Relaxed structures: Cd4Hg3Te7

One point defect at a time was put into Cd4Hg3Te7: Cd vacancy (site 3 of 4); Te-on-Hg antisite (site 2 of 3); Cd interstitial. The perfect cell has 28 atoms. Its lattice was held, and the atoms relaxed.

Cd4Hg3Te7 (Imm2), relaxed in PBEsol:
{"group": "Imm2", "cell": {"a": 4.602, "b": 4.602, "c": 45.356}, "sites": [["Cd", "2a", 0, 0, 0.2859], ["Cd", "2a", 0, 0, 0.4284], ["Cd", "2a", 0, 0, 0.5713], ["Cd", "2a", 0, 0, 0.8572], ["Hg", "2a", 0, 0, 0.1428], ["Hg", "2a", 0, 0, 0.7144], ["Hg", "2a", 0, 0, 0.9999], ["Te", "2b", 0, 0.5, 0.0357], ["Te", "2b", 0, 0.5, 0.1786], ["Te", "2b", 0, 0.5, 0.3216], ["Te", "2b", 0, 0.5, 0.464], ["Te", "2b", 0, 0.5, 0.6069], ["Te", "2b", 0, 0.5, 0.7504], ["Te", "2b", 0, 0.5, 0.8928]]}

A neutral Cd vacancy (site 3 of 4) in Cd4Hg3Te7 (Imm2), 28-atom cell, relaxed in PBEsol:
27
Lattice="-4.6024 4.6024 0 -4.6024 -4.6024 0 -2.3012 -2.3012 22.6779" pbc="T T T"
Hg -4.602 -4.602 0.108
Hg -4.602 0 0.202
Te -6.932 0.001 1.795
Te -2.273 -0.001 1.795
Cd -6.904 -2.301 3.497
Cd -2.301 -2.301 3.503
Te -4.604 -2.118 5.098
Te -4.601 2.118 5.098
Cd -4.602 -4.602 6.478
Te -6.72 -0.001 7.86
Te -2.485 0.001 7.86
Cd -6.904 -2.301 9.458
Cd -2.301 -2.301 9.452
Te -4.602 -2.329 11.163
Te -4.603 2.329 11.163
Hg -4.602 -4.602 12.848
Hg -4.602 0 12.757
Te -6.922 -4.6 14.491
Te -6.885 -0.002 14.491
Hg -2.301 -2.301 16.147
Hg -6.904 -2.301 16.157
Te -9.208 -2.299 17.826
Te -4.599 -2.304 17.826
Cd -4.602 -4.602 19.493
Cd -4.602 0 19.488
Te -6.905 -4.583 21.141
Te -6.902 -0.02 21.141

A neutral Te-on-Hg antisite (site 2 of 3) in Cd4Hg3Te7 (Imm2), 28-atom cell, relaxed in PBEsol:
28
Lattice="-4.6024 4.6024 0 -4.6024 -4.6024 0 -2.3012 -2.3012 22.6779" pbc="T T T"
Hg -4.693 0.096 0.131
Te -7.027 0.04 1.676
Te -2.36 0.053 1.669
Cd -6.984 -2.261 3.291
Cd -2.367 -2.257 3.267
Te -4.662 -2.303 4.87
Te -4.679 2.28 4.893
Cd -4.644 -4.604 6.476
Cd -4.604 -0.029 6.506
Te -6.932 -0.114 8.065
Te -2.309 -0.042 8.122
Cd -6.814 2.185 9.627
Cd -6.943 -2.357 9.775
Te -4.521 -2.337 11.213
Te -4.633 2.189 11.385
Hg -4.679 -4.566 12.85
Hg -4.423 -0.146 13.011
Te -6.918 -0.713 14.293
Te -6.797 -4.446 14.691
Te -6.166 2.039 15.47
Hg -6.898 -1.924 16.864
Te -4.367 -2.129 17.813
Te -9.383 -2.126 17.995
Cd -4.84 -4.24 19.528
Cd -4.798 0.008 19.519
Te -7.09 -4.473 21.136
Te -7.101 0.046 21.098
Hg -2.378 -2.234 22.667

A neutral Cd interstitial in Cd4Hg3Te7 (Imm2), 28-atom cell, relaxed in PBEsol:
29
Lattice="-4.6024 4.6024 0 -4.6024 -4.6024 0 -2.3012 -2.3012 22.6779" pbc="T T T"
Hg -4.57 -4.434 0.206
Hg -4.575 0.169 0.194
Te -6.87 0.167 1.797
Te -2.273 0.166 1.792
Cd -6.88 -2.136 3.378
Cd -2.263 -2.133 3.38
Te -4.572 -2.144 4.956
Te -4.571 2.461 4.97
Cd -4.571 0.153 6.546
Cd -4.574 -4.44 6.55
Te -6.872 0.154 8.133
Te -2.272 0.15 8.138
Cd -2.27 -2.152 9.722
Cd -6.874 -2.147 9.714
Te -9.172 -2.155 11.305
Te -4.575 -2.158 11.305
Hg -4.565 -4.458 12.9
Hg -4.592 0.145 12.895
Te -6.878 -4.49 14.518
Te -6.876 0.167 14.506
Hg -6.878 -2.227 16.102
Cd -2.265 -2.113 16.195
Te -9.161 -2.117 17.895
Te -4.586 -2.12 17.888
Hg -6.872 0.154 17.901
Cd -4.611 -4.418 19.623
Cd -4.531 0.187 19.621
Te -6.874 -4.436 21.242
Te -6.872 0.173 21.283
